Relaxed structures: Sc3CoGa3Ge2

In Sc3CoGa3Ge2, every Ga atom was replaced by Al, In, Sn or Pb. Each began in the structure of Sc3CoGa3Ge2, and the atoms and the lattice relaxed within its symmetry.

Sc3CoAl3Ge2 (P-62m), relaxed in PBEsol:
{"group": "P-62m", "cell": {"a": 6.599, "c": 3.934}, "sites": [["Al", "3g", 0, 0.2327, 0.5], ["Co", "1a", 0, 0, 0], ["Ge", "2d", "1/3", "2/3", 0.5], ["Sc", "3f", 0, 0.5978, 0]]}

Sc3CoAl3Ge2 (P-62m), relaxed in HSE06:
{"group": "P-62m", "cell": {"a": 6.625, "c": 3.964}, "sites": [["Al", "3g", 0, 0.2324, 0.5], ["Co", "1a", 0, 0, 0], ["Ge", "2d", "1/3", "2/3", 0.5], ["Sc", "3f", 0, 0.6004, 0]]}

Sc3CoIn3Ge2 (P-62m), relaxed in r2SCAN:
{"group": "P-62m", "cell": {"a": 7.041, "c": 4.025}, "sites": [["Co", "1a", 0, 0, 0], ["Ge", "2d", "1/3", "2/3", 0.5], ["In", "3g", 0, 0.2444, 0.5], ["Sc", "3f", 0, 0.6032, 0]]}

Sc3CoIn3Ge2 (P-62m), relaxed in PBEsol:
{"group": "P-62m", "cell": {"a": 7.001, "c": 3.973}, "sites": [["Co", "1a", 0, 0, 0], ["Ge", "2d", "1/3", "2/3", 0.5], ["In", "3g", 0, 0.2452, 0.5], ["Sc", "3f", 0, 0.6019, 0]]}

Sc3CoIn3Ge2 (P-62m), relaxed in HSE06:
{"group": "P-62m", "cell": {"a": 7.032, "c": 4.023}, "sites": [["Co", "1a", 0, 0, 0], ["Ge", "2d", "1/3", "2/3", 0.5], ["In", "3g", 0, 0.2445, 0.5], ["Sc", "3f", 0, 0.6035, 0]]}

Sc3CoSn3Ge2 (P-62m), unstable to distortion according to a learned potential, relaxed in PBEsol:
{"group": "P-62m", "cell": {"a": 7.166, "c": 3.886}, "sites": [["Co", "1a", 0, 0, 0], ["Ge", "2d", "1/3", "2/3", 0.5], ["Sc", "3f", 0, 0.6005, 0], ["Sn", "3g", 0, 0.2443, 0.5]]}

Sc3CoSn3Ge2 (P-62m), unstable to distortion according to a learned potential, relaxed in HSE06:
{"group": "P-62m", "cell": {"a": 7.194, "c": 3.919}, "sites": [["Co", "1a", 0, 0, 0], ["Ge", "2d", "1/3", "2/3", 0.5], ["Sc", "3f", 0, 0.6, 0], ["Sn", "3g", 0, 0.2426, 0.5]]}

Sc3CoPb3Ge2 (P-62m), spin-polarized, unstable to distortion according to a learned potential, relaxed in PBEsol:
{"group": "P-62m", "cell": {"a": 7.423, "c": 3.889}, "sites": [["Co", "1a", 0, 0, 0], ["Ge", "2d", "1/3", "2/3", 0.5], ["Pb", "3g", 0, 0.2484, 0.5], ["Sc", "3f", 0, 0.598, 0]]}

Sc3CoPb3Ge2 (P-62m), spin-polarized, unstable to distortion according to a learned potential, relaxed in HSE06:
{"group": "P-62m", "cell": {"a": 7.496, "c": 3.999}, "sites": [["Co", "1a", 0, 0, 0], ["Ge", "2d", "1/3", "2/3", 0.5], ["Pb", "3g", 0, 0.2535, 0.5], ["Sc", "3f", 0, 0.5977, 0]]}

Sc3CoPb3Ge2 (P-62m), held on the lattice of Sc3CoGa3Ge2, relaxed in r2SCAN:
{"group": "P-62m", "cell": {"a": 6.63, "c": 3.938}, "sites": [["Co", "1a", 0, 0, 0], ["Ge", "2d", "1/3", "2/3", 0.5], ["Pb", "3g", 0, 0.2506, 0.5], ["Sc", "3f", 0, 0.593, 0]]}

Sc3CoPb3Ge2 (P-62m), held on the lattice of Sc3CoGa3Ge2, relaxed in PBEsol:
{"group": "P-62m", "cell": {"a": 6.588, "c": 3.904}, "sites": [["Co", "1a", 0, 0, 0], ["Ge", "2d", "1/3", "2/3", 0.5], ["Pb", "3g", 0, 0.2507, 0.5], ["Sc", "3f", 0, 0.5918, 0]]}

Sc3CoPb3Ge2 (P-62m), held on the lattice of Sc3CoGa3Ge2, relaxed in HSE06:
{"group": "P-62m", "cell": {"a": 6.633, "c": 3.938}, "sites": [["Co", "1a", 0, 0, 0], ["Ge", "2d", "1/3", "2/3", 0.5], ["Pb", "3g", 0, 0.2497, 0.5], ["Sc", "3f", 0, 0.5925, 0]]}
